Relaxed structures: Fe3Pt

The amount of Co in Fe3Pt was varied, by putting it in place of one Fe atom in cells of 32, 16 and 8 atoms. In each cell the atoms and the lattice relaxed.

Co substituting for Fe in Fe3Pt (Pm-3m), 4.17% Co, spin-polarized, relaxed in PBE (VASP):
{"group": "P4/mmm", "cell": {"a": 7.467, "c": 7.447}, "sites": [["Co", "1b", 0, 0, 0.5], ["Fe", "1a", 0, 0, 0], ["Fe", "1c", 0.5, 0.5, 0], ["Fe", "1d", 0.5, 0.5, 0.5], ["Fe", "2e", 0, 0.5, 0.5], ["Fe", "2f", 0, 0.5, 0], ["Fe", "8s", 0, 0.2444, 0.2543], ["Fe", "8t", 0.2459, 0.5, 0.2483], ["Pt", "4j", 0.2481, 0.2481, 0], ["Pt", "4k", 0.2508, 0.2508, 0.5]]}

Co substituting for Fe in Fe3Pt (Pm-3m), 8.33% Co, spin-polarized, relaxed in PBE (VASP):
{"group": "I4/mmm", "cell": {"a": 7.459, "c": 7.465}, "sites": [["Co", "2a", 0, 0, 0], ["Fe", "2b", 0, 0, 0.5], ["Fe", "4c", 0, 0.5, 0], ["Fe", "16n", 0, 0.2478, 0.2442], ["Pt", "8h", 0.2474, 0.2474, 0.5]]}

Co substituting for Fe in Fe3Pt (Pm-3m), 16.7% Co, spin-polarized, relaxed in PBE (VASP):
{"group": "I4/mmm", "cell": {"a": 5.288, "c": 7.363}, "sites": [["Co", "2b", 0, 0, 0.5], ["Fe", "2a", 0, 0, 0], ["Fe", "8f", 0.25, 0.25, 0.25], ["Pt", "4c", 0, 0.5, 0]]}
